Relaxed structures: ZrVSi

Films of ZrVSi were cut with (001) or (100) faces. Each has the bulk's composition, and bare surfaces. The in-plane lattice was held at the bulk's, and all atoms relaxed.

ZrVSi (P4/nmm), relaxed in PBE (VASP):
{"group": "P4/nmm", "origin": 2, "cell": {"a": 3.689, "c": 7.239}, "sites": [["Si", "2c", 0.25, 0.25, 0.7547], ["V", "2a", 0.25, 0.75, 0], ["Zr", "2c", 0.25, 0.25, 0.359]]}

The (001) surface of ZrVSi (P4/nmm), 14.5 Å film, relaxed in PBE (VASP):
12
Lattice="3.6886 0 0 0 3.6886 0 0 0 25.4352" pbc="T T F"
Zr 1.844 0 6.658
Si 0 1.844 7.348
V 0 0 9.08
V 1.844 1.844 9.08
Si 1.844 0 10.863
Zr 0 1.844 11.703
Zr 1.844 0 13.732
Si 0 1.844 14.573
V 0 0 16.355
V 1.844 1.844 16.355
Si 1.844 0 18.088
Zr 0 1.844 18.778

The (100) surface of ZrVSi (P4/nmm), 11.1 Å film, relaxed in PBE (VASP):
18
Lattice="3.6886 0 0 0 7.2386 0 0 0 22.2215" pbc="T T F"
Si 1.844 1.697 6.48
Zr 1.844 4.679 6.597
V 0 7.229 6.659
Zr 0 2.602 8.299
Si 0 5.413 8.375
V 1.844 7.196 8.389
V 0 0.006 10.206
Si 1.844 1.787 10.17
Zr 1.844 4.635 10.21
Zr 0 2.604 12.011
V 1.844 7.232 12.015
Si 0 5.452 12.051
V 0 0.042 13.833
Si 1.844 1.826 13.846
Zr 1.844 4.636 13.922
V 1.844 0.01 15.563
Zr 0 2.56 15.625
Si 0 5.542 15.741
